Relaxed structures: K2Na2MgZn3P4

In K2Na2MgZn3P4, a fraction x of the K atoms was replaced by Rb. Every composition used one cell of 12 atoms with 2 of these sites, and the atoms and the lattice relaxed.

K2Na2MgZn3P4 (Fmm2), relaxed in r2SCAN+D4:
{"group": "Fmm2", "cell": {"a": 8.271, "b": 8.302, "c": 14.895}, "sites": [["K", "8d", 0.2476, 0, 0.2471], ["Mg", "4a", 0, 0, 0.5621], ["Na", "8c", 0, 0.2424, 0.9033], ["P", "8c", 0, 0.2456, 0.1574], ["P", "8d", 0.2449, 0, 0.9652], ["Zn", "4a", 0, 0, 0.0649], ["Zn", "8b", 0.25, 0.25, 0.0638]]}

RbKNa2MgZn3P4 (Cm), relaxed in PBEsol:
{"group": "Cm", "cell": {"a": 8.223, "b": 8.281, "c": 8.769, "beta": 117.82}, "sites": [["K", "2a", 0.0056, 0.5, 0.014], ["Mg", "2a", 0.4402, 0.5, 0.3779], ["Na", "4b", 0.0874, 0.2566, 0.6754], ["P", "2a", 0.2757, 0.5, 0.5641], ["P", "2a", 0.2901, 0, 0.5718], ["P", "4b", 0.3496, 0.2441, 0.1973], ["Rb", "2a", 0.0021, 0, 0.0006], ["Zn", "2a", 0.4353, 0, 0.3742], ["Zn", "4b", 0.1882, 0.25, 0.3754]]}

RbKNa2MgZn3P4 (Cm), relaxed in r2SCAN+D4:
{"group": "Cm", "cell": {"a": 8.255, "b": 8.314, "c": 8.807, "beta": 117.77}, "sites": [["K", "2a", 0.005, 0.5, 0.0128], ["Mg", "2a", 0.4408, 0.5, 0.379], ["Na", "4b", 0.0862, 0.2574, 0.6731], ["P", "2a", 0.2762, 0.5, 0.5638], ["P", "2a", 0.2894, 0, 0.5724], ["P", "4b", 0.351, 0.2449, 0.2], ["Rb", "2a", 0.0015, 0, 0.9983], ["Zn", "2a", 0.4354, 0, 0.3744], ["Zn", "4b", 0.1884, 0.2502, 0.376]]}

Rb2Na2MgZn3P4 (Fmm2), relaxed in PBEsol:
{"group": "Fmm2", "cell": {"a": 8.224, "b": 8.296, "c": 16.0}, "sites": [["Mg", "4a", 0, 0, 0.56], ["Na", "8c", 0, 0.2434, 0.9183], ["P", "8c", 0, 0.2437, 0.1466], ["P", "8d", 0.2451, 0, 0.9669], ["Rb", "8d", 0.249, 0, 0.2466], ["Zn", "4a", 0, 0, 0.0616], ["Zn", "8b", 0.25, 0.25, 0.0611]]}

Rb2Na2MgZn3P4 (Fmm2), relaxed in r2SCAN+D4:
{"group": "Fmm2", "cell": {"a": 8.255, "b": 8.33, "c": 16.116}, "sites": [["Mg", "4a", 0, 0, 0.5593], ["Na", "8c", 0, 0.2426, 0.92], ["P", "8c", 0, 0.2446, 0.1448], ["P", "8d", 0.2459, 0, 0.9669], ["Rb", "8d", 0.2487, 0, 0.2477], ["Zn", "4a", 0, 0, 0.0614], ["Zn", "8b", 0.25, 0.25, 0.0607]]}
